Tetragonal BaCaAgAu2 from first principles

BaCaAgAu2 was modelled from BaCaMgAu2 (I-4m2) by replacing Mg by Ag.

Method
Structure relaxed by r2SCAN in our DFT code. Relaxed separately: PBEsol (our DFT code).

Computing times, on virtual CPUs of a shared AMD EPYC server
Method | k-points | One run
r2SCAN (our DFT code) | 8×8×8 | 97 s on 1 CPU
PBEsol (our DFT code) | 8×8×8 | 51 s on 1 CPU
MS2 (VASP) | 8×8×8 | not given
r2SCAN-L (VASP) | 8×8×8 | not given
HSE06 (our DFT code) | 7×7×7 | 90 s on 6 CPUs
HSE12s (our DFT code) | 7×7×7 | 66 s on 6 CPUs
One run is the wall time to compute the 5-atom cell from scratch, at fixed geometry with those k-points, plus any analysis of its bands, orbitals and charges, which differs between methods.

The plasma energy is the unscreened one, from the bands' slopes on the Fermi surface, which was sampled on a fine grid of its own, and not on the k-mesh. It is not the plasmon's energy, which is shifted by transitions between bands. Among metals that have been measured, Drude fits to optical data mostly come within 10% of such values for simple and noble metals. They are up to about 40% lower for transition metals and their compounds, and lower still for strongly correlated ones. The mean over directions is a root mean square. Spin-orbit coupling can matter with Au: in tests on metals with 5d elements, it lowered the plasma energy by 5% typically and 17% at most. The resistivity is only the part that phonons cause in a perfect, ordered crystal, by the Boltzmann equation with harmonic phonons and no thermal expansion. In tests, half of 74 compounds measured 1.1 to 2 times r2SCAN's value, or 1.2 to 2.1 times PBEsol's, in part from their defects. A quarter measured more, carbides often several times as much, and a few about a third less than was computed. Spin-orbit coupling is left out, and can matter with Au: in tests with Ta, W, Re, Ir and Pt, leaving it out put the resistivity 4 to 36% low. The mean over directions is the inverse of the mean conductivity, and is near a polycrystal's value.

Properties
Property | r2SCAN | PBEsol
Formation energy (eV/atom) | −0.639 | −0.562
Volume per atom (Å³) | 26.93 | 25.84
Resistivity from phonons at 300 K (mean over directions), in μΩ cm | 19.7 | 18.2
Drude plasma energy (mean over directions), in eV | 4.09 | 4.10

It has no band gap in r2SCAN. It has none in HSE06 or HSE12s either.

Stability
At 0 K, r2SCAN finds no imaginary vibration in a supercell of 135 atoms.

Structure
The crystal is tetragonal, I-4m2 (No. 119), with a = 4.437 Å, c = 13.677 Å. Its sites are Ag 2d (1/2, 0, 1/4); Ca 2c (0, 1/2, 1/4); Ba 2a (0, 0, 0); Au 4e (0, 0, 0.3961).